Computed properties of HfWSiGe (P21/m)

HfWSiGe was modelled from HfTiSiGe (Pm; itself made from TiSi by substitution) by replacing Ti by W.

Method
The geometry is from r2SCAN (VASP, 500 eV cutoff) under symmetry constraints. Values from PBEsol (GPAW) and the machine-learned potential PET-OMat-S follow a separate relaxation.

Computing times, on virtual CPUs of a shared Intel Xeon server
Method | k-points | One run
r2SCAN (VASP) | 7×9×5 | not given
r2SCAN (GPAW) | 7×9×5 | 3.2 min on 8 CPUs
PBEsol (GPAW) | 7×9×5 | 2.6 min on 4 CPUs
revTPSS (VASP) | 7×9×5 | not given
PET-OMat-S | n/a | under 1 s on 1 CPU
One run is the wall time to compute the 8-atom cell from scratch, at fixed geometry with those k-points, plus any analysis of its bands, orbitals and charges, which differs between methods.

The cell's proportions changed by 26% as it relaxed. The density of states is a broadened average over interpolated bands, and can be 20% or more from the value at the Fermi level itself.

Properties
Formation energy (eV/atom): r2SCAN gives −0.216, PBEsol gives −0.294, PET-OMat-S gives −0.219
Volume per atom (Å³): r2SCAN gives 16.16, PBEsol gives 16.02, PET-OMat-S gives 16.44
Bulk modulus (GPa): PET-OMat-S gives 154
Density of states at E_F (states/eV per atom): r2SCAN gives 0.39, PBEsol gives 0.43

It has no band gap in r2SCAN, and the states at the Fermi level are mainly W d and Hf d.

Stability
At 0 K, PET-OMat-S finds it unstable, with imaginary vibration in a supercell of 64 atoms (down to 44i cm⁻¹).

Structure
{"space_group": "P21/m (No. 11)", "abc_angstrom": [4.973, 4.15, 6.604], "angles": [90, 108.47, 90], "sites": [["Si", "2e", 0.1515, 0.75, 0.0523], ["W", "2e", 0.251, 0.25, 0.3005], ["Ge", "2e", 0.1947, 0.75, 0.5298], ["Hf", "2e", 0.2935, 0.25, 0.8185]]}